Relaxed structures: PdFeOTe

Hydrostatic pressure was applied to PdFeOTe. The atoms and the lattice relaxed at each pressure.

PdFeOTe (P4/nmm), spin-polarized, relaxed in mBEEF (VASP) (doubtful):
{"group": "P4/nmm", "origin": 2, "cell": {"a": 3.854, "c": 9.225}, "sites": [["Fe", "2c", 0.25, 0.25, 0.9357], ["O", "2a", 0.25, 0.75, 0], ["Pd", "2c", 0.25, 0.25, 0.648], ["Te", "2c", 0.25, 0.25, 0.3581]]}

PdFeOTe (P4/nmm), at 1.5 GPa, spin-polarized, relaxed in PBEsol (our DFT code):
{"group": "P4/nmm", "origin": 2, "cell": {"a": 3.856, "c": 8.227}, "sites": [["Fe", "2c", 0.25, 0.25, 0.9916], ["O", "2a", 0.25, 0.75, 0], ["Pd", "2c", 0.25, 0.25, 0.6634], ["Te", "2c", 0.25, 0.25, 0.3332]]}

PdFeOTe (P4/nmm), at 1.5 GPa, spin-polarized, relaxed in r2SCAN (VASP) (doubtful):
{"group": "P4/nmm", "origin": 2, "cell": {"a": 3.878, "c": 8.952}, "sites": [["Fe", "2c", 0.25, 0.25, 0.9402], ["O", "2a", 0.25, 0.75, 0], ["Pd", "2c", 0.25, 0.25, 0.6505], ["Te", "2c", 0.25, 0.25, 0.3467]]}

PdFeOTe (P4/nmm), at 1.5 GPa, spin-polarized, relaxed in mBEEF (VASP) (doubtful):
{"group": "P4/nmm", "origin": 2, "cell": {"a": 3.839, "c": 9.112}, "sites": [["Fe", "2c", 0.25, 0.25, 0.9336], ["O", "2a", 0.25, 0.75, 0], ["Pd", "2c", 0.25, 0.25, 0.6469], ["Te", "2c", 0.25, 0.25, 0.3542]]}

PdFeOTe (P4/nmm), at 3 GPa, spin-polarized, relaxed in PBEsol (our DFT code):
{"group": "P4/nmm", "origin": 2, "cell": {"a": 3.846, "c": 8.165}, "sites": [["Fe", "2c", 0.25, 0.25, 0.9915], ["O", "2a", 0.25, 0.75, 0], ["Pd", "2c", 0.25, 0.25, 0.664], ["Te", "2c", 0.25, 0.25, 0.3328]]}

PdFeOTe (P4/nmm), at 3 GPa, spin-polarized, relaxed in r2SCAN (VASP) (doubtful):
{"group": "P4/nmm", "origin": 2, "cell": {"a": 3.867, "c": 8.859}, "sites": [["Fe", "2c", 0.25, 0.25, 0.9399], ["O", "2a", 0.25, 0.75, 0], ["Pd", "2c", 0.25, 0.25, 0.6495], ["Te", "2c", 0.25, 0.25, 0.3435]]}

PdFeOTe (P4/nmm), at 3 GPa, spin-polarized, relaxed in mBEEF (VASP) (doubtful):
{"group": "P4/nmm", "origin": 2, "cell": {"a": 3.825, "c": 9.012}, "sites": [["Fe", "2c", 0.25, 0.25, 0.9319], ["O", "2a", 0.25, 0.75, 0], ["Pd", "2c", 0.25, 0.25, 0.645], ["Te", "2c", 0.25, 0.25, 0.35]]}

PdFeOTe (P4/nmm), at 4.5 GPa, spin-polarized, relaxed in PBEsol (our DFT code):
{"group": "P4/nmm", "origin": 2, "cell": {"a": 3.836, "c": 8.112}, "sites": [["Fe", "2c", 0.25, 0.25, 0.9914], ["O", "2a", 0.25, 0.75, 0], ["Pd", "2c", 0.25, 0.25, 0.6645], ["Te", "2c", 0.25, 0.25, 0.3326]]}

PdFeOTe (P4/nmm), at 4.5 GPa, spin-polarized, relaxed in r2SCAN (VASP) (doubtful):
{"group": "P4/nmm", "origin": 2, "cell": {"a": 3.857, "c": 8.77}, "sites": [["Fe", "2c", 0.25, 0.25, 0.9396], ["O", "2a", 0.25, 0.75, 0], ["Pd", "2c", 0.25, 0.25, 0.6482], ["Te", "2c", 0.25, 0.25, 0.3402]]}

PdFeOTe (P4/nmm), at 4.5 GPa, spin-polarized, relaxed in mBEEF (VASP) (doubtful):
{"group": "P4/nmm", "origin": 2, "cell": {"a": 3.814, "c": 8.917}, "sites": [["Fe", "2c", 0.25, 0.25, 0.9315], ["O", "2a", 0.25, 0.75, 0], ["Pd", "2c", 0.25, 0.25, 0.6436], ["Te", "2c", 0.25, 0.25, 0.3463]]}
